Trigonal IrRhNiAl3 from first principles

IrRhNiAl3 was modelled from IrCoNiAl3 (P3m1; itself made from NiAl by substitution) by replacing Co by Rh.

VASP relaxed the cell in PBEsol, with PBE PAW potentials (Al, Ni, Rh_pv, Ir), a 450 eV cutoff, Gaussian smearing of 0.1 eV. A copy was also relaxed with the machine-learned potential MACE-MPA-0.

Computing times, on virtual CPUs of a shared server
Method | k-points | One run
PBEsol (VASP) | 11×11×8 | 69 s on 1 CPU
r2SCAN (VASP) | 11×11×8 | 4.7 min on 2 CPUs
MACE-MPA-0 | n/a | under 1 s on 1 CPU
One run is the wall time to compute the 6-atom cell from scratch, at fixed geometry with those k-points, plus any analysis of its bands, orbitals and charges, which differs between methods.

The properties listed below are for a state with no moment on Ni. The plasma energy is the unscreened one, from the bands' slopes on the Fermi surface, which was sampled on a fine grid of its own, and not on the k-mesh. It is not the plasmon's energy, which is shifted by transitions between bands. Among metals that have been measured, Drude fits to optical data mostly come within 10% of such values for simple and noble metals. They are up to about 40% lower for transition metals and their compounds, and lower still for strongly correlated ones. The mean over directions is a root mean square. Spin-orbit coupling can matter with Ir: in tests on metals with 5d elements, it lowered the plasma energy by 5% typically and 17% at most. The product ρλ of resistivity and mean free path follows from the Fermi surface alone, which was sampled on a fine grid of its own, and not on the k-mesh. It assumes one mean free path λ for all electrons, and gives neither ρ nor λ by itself. The smaller it is, the less resistivity a thin film's or wire's surfaces add. As a guide to real films it is rough: among metals that have been measured, fits to resistivity against thickness match it for some, and are larger for most, at times tenfold. The mean over directions is a harmonic one. Spin-orbit coupling can matter with Ir: in tests on W and Pt, it raised ρλ by 10 to 25%.

data_IrRhNiAl3
_symmetry_space_group_name_H-M 'P3m1'
_symmetry_Int_Tables_number 156
_cell_length_a 4.177
_cell_length_b 4.177
_cell_length_c 5.118
_cell_angle_alpha 90
_cell_angle_beta 90
_cell_angle_gamma 120
loop_
_atom_site_label
_atom_site_fract_x
_atom_site_fract_y
_atom_site_fract_z
Al1 0.6667 0.3333 0.8306
Al2 0 0 0.4959
Al3 0.3333 0.6667 0.174
Rh1 0.3333 0.6667 0.6666
Ni1 0.6667 0.3333 0.3289
Ir1 0 0 0.004

Formation energy (eV/atom): PBEsol gives −0.868, MACE-MPA-0 gives −0.881
Volume per atom (Å³): PBEsol gives 12.89, MACE-MPA-0 gives 13.27
Drude plasma energy (mean over directions), in eV: PBEsol gives 5.12
Resistivity times mean free path, ρλ (mean over directions), in 10⁻¹⁶ Ω m²: PBEsol gives 11.6

It has no band gap in PBEsol.

At 0 K, MACE-MPA-0 finds no imaginary vibration in a supercell of 48 atoms.